Computed properties of Zr2NiAu3 (P4mm)

Zr2NiAu3 was built from Zr2PdAu3 (P4mm) by replacing Pd by Ni.

Method
VASP relaxed the cell in r2SCAN, with PBE PAW potentials (Ni, Zr_sv, Au), a 500 eV cutoff, Gaussian smearing of 0.1 eV. A copy was also relaxed with PBEsol (VASP) and the machine-learned potential MACE-MPA-0.

Computing times, on virtual CPUs of a shared AMD EPYC server
Method | k-points | One run
r2SCAN (VASP) | 10×10×4 | not given
PBEsol (VASP) | 10×10×4 | not given
mBEEF (VASP) | 10×10×4 | not given
MACE-MPA-0 | n/a | under 1 s on 1 CPU
PBEsol+DMFT (w2dynamics) | 12×12×6 | 11 min on 8 CPUs
One run is the wall time to compute the 6-atom cell from scratch, at fixed geometry with those k-points, plus any analysis of its bands, orbitals and charges, which differs between methods. DMFT's k-points and times are for primitive cells, which can have fewer atoms, and one run covers its bands and all the iterations of its loop.

The properties listed below are for a state with no moment on Ni. The density of states is a broadened average over interpolated bands, and can be 20% or more from the value at the Fermi level itself.

Properties
Property | Method and value
Formation energy (eV/atom) | r2SCAN gives −0.598, PBEsol gives −0.599, MACE-MPA-0 gives −0.531
Volume per atom (Å³) | r2SCAN gives 17.67, PBEsol gives 17.23, MACE-MPA-0 gives 18.06
Bulk modulus (GPa) | MACE-MPA-0 gives 154
Density of states at E_F (states/eV per atom) | r2SCAN gives 0.38, PBEsol gives 0.45

It has no band gap in r2SCAN. The force field EAM has no result, as it relaxes the parent to another structure. Dynamical mean-field theory (PBEsol+DMFT in w2dynamics; U = 8.5 eV and J = 0.93 eV on Ni d) describes the paramagnet at 600 K. Such results depend on U and J. The paramagnet is a Fermi liquid. It has a mass enhancement of 1.0 and no large unscreened d moment.

Stability
At 0 K, MACE-MPA-0 finds no imaginary vibration in a supercell of 24 atoms.

Structure
data_Zr2NiAu3
_symmetry_space_group_name_H-M 'P4mm'
_symmetry_Int_Tables_number 99
_cell_length_a 3.503
_cell_length_b 3.503
_cell_length_c 8.64
_cell_angle_alpha 90
_cell_angle_beta 90
_cell_angle_gamma 90
loop_
_atom_site_label
_atom_site_fract_x
_atom_site_fract_y
_atom_site_fract_z
Zr1 0 0 0.0041
Zr2 0.5 0.5 0.4844
Ni1 0 0 0.3296
Au1 0 0 0.654
Au2 0.5 0.5 0.172
Au3 0.5 0.5 0.8307